Computed properties of GeScSbSe2Te2 (I-4m2)

This crystal was derived from GeBi2Se2Te2 (I-4m2; itself made from GeSb2Te4 by substitution) by replacing Bi by Sc, then replacing 50% of the Sc by Sb in an ordered pattern.

Method
VASP relaxed the cell in r2SCAN, with PBE PAW potentials (Sc_sv, Ge_d, Se, Sb, Te), a 500 eV cutoff, Gaussian smearing of 0.1 eV. A copy was also relaxed with PBE (Quantum ESPRESSO) and the machine-learned potential SevenNet-0.

Computing times, on virtual CPUs of a shared server
Method | k-points | One run
r2SCAN (VASP) | 9×9×9 | not given
r2SCAN (GPAW) | 9×9×9 | 13 min on 8 CPUs
PBE (Quantum ESPRESSO) | 9×9×9 | not given
SevenNet-0 | n/a | under 1 s on 1 CPU
One run is the wall time to compute the 7-atom cell from scratch, at fixed geometry with those k-points, plus any analysis of its bands, orbitals and charges, which differs between methods.

A machine-learned potential finds that this structure, once disturbed, distorts and gains at least 7 meV per atom. The density of states is a broadened average over interpolated bands, and can be 20% or more from the value at the Fermi level itself. The orbitals' densities at the program's own Fermi level add up to more than the r2SCAN density of states. Two such values in three are over 10% too low, and some by half.

Structure
Tetragonal, I-4m2 (No. 119), with a = 5.769 Å, c = 11.803 Å
Ge 2a (0, 0, 0)
Se 4f (1/2, 0, 0.0172)
Te 4e (0, 0, 0.2458)
Sb 2b (0, 0, 1/2)
Sc 2d (1/2, 0, 1/4)

Properties
Property | Method and value
Formation energy (eV/atom) | r2SCAN gives −0.579, PBE gives −0.513, SevenNet-0 gives −0.540
Volume per atom (Å³) | r2SCAN gives 28.05, PBE gives 28.52, SevenNet-0 gives 28.71
Density of states at E_F (states/eV per atom) | r2SCAN gives 0.10, PBE gives 0.16

It has no band gap in r2SCAN, and the states at the Fermi level are mainly Te p and Sb p.

Stability
At 0 K, SevenNet-0 finds it unstable, with imaginary vibration at the zone centre (down to 72i cm⁻¹).